Relaxed structures: TiZrCN

In TiZrCN, one Zr atom in 7 was replaced by Sn or Hf. All runs used one cell of 28 atoms, in which the atoms and the lattice relaxed.

Sn substituting for Zr in TiZrCN (R3m), 1 in 7, relaxed in r2SCAN (VASP):
{"group": "R3", "cell": {"a": 8.384, "c": 15.542}, "sites": [["C", "3a", 0, 0, 0.7903], ["C", "9b", 0.0472, 0.809, 0.4575], ["C", "9b", 0.1422, 0.4284, 0.7916], ["N", "3a", 0, 0, 0.281], ["N", "9b", 0.0454, 0.8131, 0.9477], ["N", "9b", 0.1431, 0.4283, 0.2808], ["Sn", "3a", 0, 0, 0.0415], ["Ti", "3a", 0, 0, 0.5339], ["Ti", "9b", 0.0539, 0.8137, 0.2014], ["Ti", "9b", 0.1485, 0.4289, 0.5337], ["Zr", "9b", 0.0486, 0.8104, 0.703], ["Zr", "9b", 0.1432, 0.4293, 0.0353]]}

Sn substituting for Zr in TiZrCN (R3m), 1 in 7, relaxed in PBEsol (VASP):
{"group": "R3", "cell": {"a": 8.32, "c": 15.424}, "sites": [["C", "3a", 0, 0, 0.7904], ["C", "9b", 0.0471, 0.8091, 0.4576], ["C", "9b", 0.1415, 0.4275, 0.7921], ["N", "3a", 0, 0, 0.2807], ["N", "9b", 0.0457, 0.8123, 0.9469], ["N", "9b", 0.1431, 0.4286, 0.2805], ["Sn", "3a", 0, 0, 0.0423], ["Ti", "3a", 0, 0, 0.5343], ["Ti", "9b", 0.0533, 0.8128, 0.2021], ["Ti", "9b", 0.1477, 0.4286, 0.5339], ["Zr", "9b", 0.0485, 0.8103, 0.7025], ["Zr", "9b", 0.1432, 0.4292, 0.035]]}

Hf substituting for Zr in TiZrCN (R3m), 1 in 7, relaxed in r2SCAN (VASP):
{"group": "R3", "cell": {"a": 8.375, "c": 15.485}, "sites": [["C", "3a", 0, 0, 0.3518], ["C", "9b", 0.0472, 0.2361, 0.019], ["C", "9b", 0.1428, 0.7145, 0.3516], ["Hf", "3a", 0, 0, 0.1068], ["N", "3a", 0, 0, 0.8617], ["N", "9b", 0.048, 0.2384, 0.5284], ["N", "9b", 0.1457, 0.7136, 0.8606], ["Ti", "3a", 0, 0, 0.6086], ["Ti", "9b", 0.048, 0.2378, 0.2752], ["Ti", "9b", 0.144, 0.7151, 0.6088], ["Zr", "9b", 0.0477, 0.2382, 0.7735], ["Zr", "9b", 0.1429, 0.7146, 0.1066]]}

Hf substituting for Zr in TiZrCN (R3m), 1 in 7, relaxed in PBEsol (VASP):
{"group": "R3", "cell": {"a": 8.312, "c": 15.356}, "sites": [["C", "3a", 0, 0, 0.2087], ["C", "9b", 0.0472, 0.2364, 0.8758], ["C", "9b", 0.1428, 0.7145, 0.2085], ["Hf", "3a", 0, 0, 0.9642], ["N", "3a", 0, 0, 0.7192], ["N", "9b", 0.0479, 0.2383, 0.3859], ["N", "9b", 0.1453, 0.7137, 0.7183], ["Ti", "3a", 0, 0, 0.4653], ["Ti", "9b", 0.0478, 0.2379, 0.132], ["Ti", "9b", 0.1435, 0.7147, 0.4654], ["Zr", "9b", 0.0477, 0.2382, 0.6309], ["Zr", "9b", 0.1429, 0.7146, 0.9641]]}
